Relaxed structures: In2O3

Biaxial strain was applied to In2O3 in the (0001) plane. Positive strain is tensile. The atoms and the rest of the lattice relaxed, so that the only stress is the imposed one.

In2O3 (R-3c), -2% biaxial strain in the (0001) plane, relaxed in PBE (VASP):
{"group": "R-3c", "cell": {"a": 5.469, "c": 15.075}, "sites": [["In", "12c", 0, 0, 0.1445], ["O", "18e", 0, 0.2969, 0.25]]}

In2O3 (R-3c), -1% biaxial strain in the (0001) plane, relaxed in PBE (VASP):
{"group": "R-3c", "cell": {"a": 5.525, "c": 14.92}, "sites": [["In", "12c", 0, 0, 0.1437], ["O", "18e", 0, 0.2966, 0.75]]}

In2O3 (R-3c), +1% biaxial strain in the (0001) plane, relaxed in PBE (VASP):
{"group": "R-3c", "cell": {"a": 5.636, "c": 14.623}, "sites": [["In", "12c", 0, 0, 0.1421], ["O", "18e", 0, 0.2964, 0.75]]}

In2O3 (R-3c), +2% biaxial strain in the (0001) plane, relaxed in PBE (VASP):
{"group": "R-3c", "cell": {"a": 5.692, "c": 14.484}, "sites": [["In", "12c", 0, 0, 0.1414], ["O", "18e", 0, 0.2964, 0.75]]}

In2O3 (R-3c), +2% biaxial strain in the (0001) plane, other dimensions held, relaxed in PBE (VASP):
{"group": "R-3c", "cell": {"a": 5.692, "c": 14.768}, "sites": [["In", "12c", 0, 0, 0.1425], ["O", "18e", 0, 0.2966, 0.75]]}
